HgCuAl2O4 (P-6m2)

HgCuAl2O4 was modelled from InCuGa2O4 (P-6m2; itself made from CuGaO2 by substitution) by replacing Ga by Al, then replacing In by Hg.

How was it computed?
The geometry is from PBE (our DFT code, 420 eV cutoff) under symmetry constraints. Single-point runs followed with LAK (VASP). Values from the machine-learned potential SevenNet-l3i5 follow a separate relaxation.

Computing times, on virtual CPUs of a shared Intel Xeon (Granite Rapids) server
Method | k-points | One run
PBE (our DFT code) | 15×15×3 | 1.9 min on 1 CPU
LAK (VASP) | 15×15×3 | not given
HSE06+D3(BJ)-ATM (our DFT code) | 8×8×2 | 5.3 min on 2 CPUs
SevenNet-l3i5 | n/a | under 1 s on 1 CPU
One run is the wall time to compute the 8-atom cell from scratch, at fixed geometry with those k-points, plus any analysis of its bands, orbitals and charges, which differs between methods.

The density of states is a broadened average over interpolated bands, and can be 20% or more from the value at the Fermi level itself. The spins were started parallel, and another order may lie lower.

Where are the atoms?
The crystal is hexagonal (P-6m2). Its primitive cell in POSCAR format:
HgCuAl2O4
1.0
2.903 0 0
-1.4515 2.5141 0
0 0 12.6645
O Cu Al Hg
4 1 2 1
Direct
0.3333 0.6667 0.2025
0.6667 0.3333 0.6449
0.3333 0.6667 0.7975
0.6667 0.3333 0.3551
0.6667 0.3333 0.5
0 0 0.7273
0 0 0.2727
0.3333 0.6667 0

What does the calculation predict?
Formation energy (eV/atom): PBE gives −1.942, SevenNet-l3i5 gives −1.974
Spin moment per atom (μB): PBE gives 0.04, LAK gives 0.04
Volume per atom (Å³): PBE gives 11.55, SevenNet-l3i5 gives 11.62
Bulk modulus (GPa): SevenNet-l3i5 gives 134
Density of states at E_F (states/eV per atom): PBE gives 0.23, LAK gives 0.14

It has no band gap in PBE, and the states at the Fermi level are mainly O p and Cu d.

What is known of its stability?
At 0 K, SevenNet-l3i5 finds a vibration that is very soft or unstable.